Relaxed structures: CoNiSi2

Hydrostatic pressure was applied to CoNiSi2. The atoms and the lattice relaxed at each pressure.

CoNiSi2 (Pmc21), at 3 GPa, relaxed in PBE (VASP):
{"group": "Pmc2_1", "cell": {"a": 3.097, "b": 5.806, "c": 5.232}, "sites": [["Co", "2b", 0.5, 0.4425, 0.4933], ["Ni", "2a", 0, 0.0567, 0.5041], ["Si", "2a", 0, 0.327, 0.1849], ["Si", "2b", 0.5, 0.1873, 0.8177]]}

CoNiSi2 (Pmc21), at 6 GPa, relaxed in PBE (VASP):
{"group": "Pmc2_1", "cell": {"a": 3.068, "b": 5.785, "c": 5.22}, "sites": [["Co", "2b", 0.5, 0.4419, 0.4931], ["Ni", "2a", 0, 0.0569, 0.5044], ["Si", "2a", 0, 0.3261, 0.1846], ["Si", "2b", 0.5, 0.1878, 0.8179]]}

CoNiSi2 (Pmc21), at 9 GPa, relaxed in PBE (VASP):
{"group": "Pmc2_1", "cell": {"a": 3.038, "b": 5.768, "c": 5.212}, "sites": [["Co", "2b", 0.5, 0.4414, 0.4929], ["Ni", "2a", 0, 0.0571, 0.5047], ["Si", "2a", 0, 0.3252, 0.1845], ["Si", "2b", 0.5, 0.1884, 0.818]]}

CoNiSi2 (Pmc21), at 12 GPa, relaxed in PBE (VASP):
{"group": "Pmc2_1", "cell": {"a": 3.006, "b": 5.753, "c": 5.208}, "sites": [["Co", "2b", 0.5, 0.4409, 0.4928], ["Ni", "2a", 0, 0.0572, 0.5049], ["Si", "2a", 0, 0.3241, 0.1844], ["Si", "2b", 0.5, 0.1892, 0.8179]]}

CoNiSi2 (Pmc21), at 12 GPa, relaxed in r2SCAN (VASP):
{"group": "Pmc2_1", "cell": {"a": 3.009, "b": 5.705, "c": 5.141}, "sites": [["Co", "2b", 0.5, 0.4418, 0.4928], ["Ni", "2a", 0, 0.0573, 0.5049], ["Si", "2a", 0, 0.3249, 0.1837], ["Si", "2b", 0.5, 0.188, 0.8185]]}
